Computed properties of In2CdSnO4 (P4mm)

In2CdSnO4 was modelled from Cu2ZnSnO4 (P4mm; itself made from SnO by substitution) by replacing Zn by Cd, then replacing Cu by In.

We optimised the atoms and lattice with plane-wave rVV10 in our DFT code, keeping the symmetry. We then ran the hybrid HSE06 (our DFT code) and r2SCAN (VASP) on the result.

Computing times, on virtual CPUs of a shared Intel Xeon (Granite Rapids) server
Method | k-points | One run
rVV10 (our DFT code) | 9×9×5 | 89 s on 1 CPU
r2SCAN (VASP) | 9×9×5 | not given
HSE06 (our DFT code) | 5×5×3 | 3.6 min on 2 CPUs
One run is the wall time to compute the 8-atom cell from scratch, at fixed geometry with those k-points, plus any analysis of its bands, orbitals and charges, which differs between methods.

A machine-learned potential finds that this structure, once disturbed, distorts and gains at least 209 meV per atom. The HSE06 k-mesh misses a band edge, which was reached by a step of 0.52 eV along the rVV10 bands. The geometry comes from the rVV10 functional, which tends to make lattice constants too large, by up to about 3%.

Property | Method and value
Band gap (eV) | rVV10 gives 0.18, HSE06 gives 0.48, r2SCAN gives 0.26
Formation energy (eV/atom) | rVV10 gives −1.104
Volume per atom (Å³) | rVV10 gives 18.12

The crystal is tetragonal (P4mm). Its primitive cell in POSCAR format:
In2CdSnO4
1.0
3.9905 0 0
0 3.9905 0
0 0 9.1025
O In Cd Sn
4 2 1 1
Direct
0.5 0 0.0021
0 0.5 0.0021
0.5 0 0.5039
0 0.5 0.5039
0 0 0.0988
0.5 0.5 0.377
0.5 0.5 0.8929
0 0 0.6193

Cd has 4 O at 2.23 Å; In has 4 O at 2.18 to 2.31 Å; Sn has 4 O at 2.25 Å.